Relaxed structures: Sr3MnFeO7

The Mn and Fe atoms of Sr3MnFeO7 were arranged in different patterns on the sites that they share. All patterns used one cell of 24 atoms with 4 of these sites, and the atoms and the lattice relaxed.

Sr3MnFeO7 (I4mm), spin-polarized, relaxed in r2SCAN:
{"group": "I4mm", "cell": {"a": 3.827, "c": 19.964}, "sites": [["Fe", "2a", 0, 0, 0.2212], ["Mn", "2a", 0, 0, 0.4148], ["O", "2a", 0, 0, 0.1257], ["O", "2a", 0, 0, 0.3159], ["O", "2a", 0, 0, 0.509], ["O", "4b", 0, 0.5, 0.2213], ["O", "4b", 0, 0.5, 0.4122], ["Sr", "2a", 0, 0, 0.6345], ["Sr", "2a", 0, 0, 0.8176], ["Sr", "2a", 0, 0, 0.9997]]}

Sr3MnFeO7 (I4mm), spin-polarized, relaxed in PBEsol:
{"group": "I4mm", "cell": {"a": 3.802, "c": 19.773}, "sites": [["Fe", "2a", 0, 0, 0.221], ["Mn", "2a", 0, 0, 0.4152], ["O", "2a", 0, 0, 0.1256], ["O", "2a", 0, 0, 0.3154], ["O", "2a", 0, 0, 0.5096], ["O", "4b", 0, 0.5, 0.2212], ["O", "4b", 0, 0.5, 0.412], ["Sr", "2a", 0, 0, 0.6352], ["Sr", "2a", 0, 0, 0.8171], ["Sr", "2a", 0, 0, 0.9997]]}

Sr3MnFeO7 (Cmcm), spin-polarized, not the ground state, relaxed in PBEsol:
{"group": "Cmcm", "cell": {"a": 5.396, "b": 19.71, "c": 5.396}, "sites": [["Fe", "4c", 0, 0.154, 0.25], ["Mn", "4c", 0, 0.3484, 0.25], ["O", "4c", 0, 0.0594, 0.25], ["O", "4c", 0, 0.2473, 0.25], ["O", "4c", 0, 0.4431, 0.25], ["O", "16h", 0.249, 0.3453, 0.0014], ["Sr", "4c", 0, 0.068, 0.75], ["Sr", "4c", 0, 0.25, 0.75], ["Sr", "4c", 0, 0.4319, 0.75]]}

Sr3MnFeO7 (Cmmm), spin-polarized, relaxed in PBEsol:
{"group": "Cmmm", "cell": {"a": 5.382, "b": 19.795, "c": 5.382}, "sites": [["Fe", "4i", 0, 0.097, 0], ["Mn", "4j", 0, 0.403, 0.5], ["O", "2a", 0, 0, 0], ["O", "2c", 0, 0.5, 0.5], ["O", "4i", 0, 0.1918, 0], ["O", "4j", 0, 0.3076, 0.5], ["O", "16r", 0.2493, 0.0954, 0.2491], ["Sr", "2b", 0, 0.5, 0], ["Sr", "2d", 0, 0, 0.5], ["Sr", "4i", 0, 0.3179, 0], ["Sr", "4j", 0, 0.1826, 0.5]]}
